BaLa4Y4 (I4/mmm)

BaLa4Y4 was derived from BaSr4Ca4 (I4/mmm) by replacing Ca by Y, then replacing Sr by La.

Method
PBEsol: plane-wave DFT (our DFT code), gave the structure
PET-OMat-S: machine-learned potential, relaxed for itself
vdW-DF3-opt2: plane-wave DFT (Quantum ESPRESSO), relaxed for itself

Computing times, on virtual CPUs of a shared AMD EPYC server
Method | k-points | One run
PBEsol (our DFT code) | 6×6×6 | 46 s on 1 CPU
vdW-DF3-opt2 (Quantum ESPRESSO) | 6×6×6 | not given
PET-OMat-S | n/a | under 1 s on 1 CPU
One run is the wall time to compute the 9-atom cell from scratch, at fixed geometry with those k-points, plus any analysis of its bands, orbitals and charges, which differs between methods.

vdW-DF3-opt2 is a nonlocal van der Waals functional of the third generation, whose exchange and kernel were fitted together to molecular dimers. The density of states is a broadened average over interpolated bands, and can be 20% or more from the value at the Fermi level itself.

Structure
The crystal is tetragonal (I4/mmm). Its primitive cell in POSCAR format:
BaLa4Y4
1.0
-5.442 5.442 2.588
5.442 -5.442 2.588
5.442 5.442 -2.588
Y La Ba
4 4 1
Direct
0.3276 0.3276 0.6553
0.6724 0.6724 0.3447
0.3276 0.6724 0
0.6724 0.3276 0
0 0.3374 0.3374
0 0.6626 0.6626
0.3374 0 0.3374
0.6626 0 0.6626
0 0 0

Properties
Property | PBEsol | PET-OMat-S | vdW-DF3-opt2
Formation energy (eV/atom) | 0.084 | 0.100 | 0.086
Volume per atom (Å³) | 34.06 | 36.90 | 34.99
Bulk modulus (GPa) | 30 | 25 | n/a
Density of states at E_F (states/eV per atom) | 1.52 | n/a | 1.53
Shear modulus (GPa) | 20 | 12 | n/a
Debye temperature from elasticity (K) | 189 | 150 | n/a
Highest phonon at Γ (cm⁻¹) | 116 | 109 | n/a

It has no band gap in PBEsol, and the states at the Fermi level are mainly Y d and La d. r2SCAN in the program VASP has no result, as it relaxes the parent to another structure. r2SCAN in our DFT code has no result, as it relaxes the parent to another structure.

Stability
At 0 K, PBEsol finds no imaginary vibration at the zone centre. In PBEsol it is unstable against its elements.